Relaxed structures: Zn2Sc3AlO8

In Zn2Sc3AlO8, every Zn atom was replaced by Mg, Cu or Cd. Each began in the structure of Zn2Sc3AlO8, and the atoms and the lattice relaxed within its symmetry.

Cu2Sc3AlO8 (R-3m), spin-polarized, relaxed in PBEsol (VASP):
{"group": "R-3m", "cell": {"a": 6.125, "c": 14.438}, "sites": [["Al", "3a", 0, 0, 0], ["Cu", "6c", 0, 0, 0.3769], ["O", "6c", 0, 0, 0.2426], ["O", "18h", 0.0369, 0.5184, 0.7468], ["Sc", "9d", 0, 0.5, 0.5]]}

Cd2Sc3AlO8 (R-3m), relaxed in PBEsol (VASP):
{"group": "R-3m", "cell": {"a": 6.309, "c": 14.98}, "sites": [["Al", "3a", 0, 0, 0], ["Cd", "6c", 0, 0, 0.3777], ["O", "6c", 0, 0, 0.2343], ["O", "18h", 0.0531, 0.5265, 0.7487], ["Sc", "9d", 0, 0.5, 0.5]]}

Cd2Sc3AlO8 (R-3m), held on the lattice of Zn2Sc3AlO8, relaxed in r2SCAN (VASP):
{"group": "R-3m", "cell": {"a": 6.121, "c": 14.665}, "sites": [["Al", "3a", 0, 0, 0], ["Cd", "6c", 0, 0, 0.3792], ["O", "6c", 0, 0, 0.2361], ["O", "18h", 0.0524, 0.5262, 0.7475], ["Sc", "9d", 0, 0.5, 0.5]]}

Cd2Sc3AlO8 (R-3m), held on the lattice of Zn2Sc3AlO8, relaxed in PBEsol (VASP):
{"group": "R-3m", "cell": {"a": 6.101, "c": 14.629}, "sites": [["Al", "3a", 0, 0, 0], ["Cd", "6c", 0, 0, 0.3791], ["O", "6c", 0, 0, 0.2361], ["O", "18h", 0.0517, 0.5259, 0.7479], ["Sc", "9d", 0, 0.5, 0.5]]}
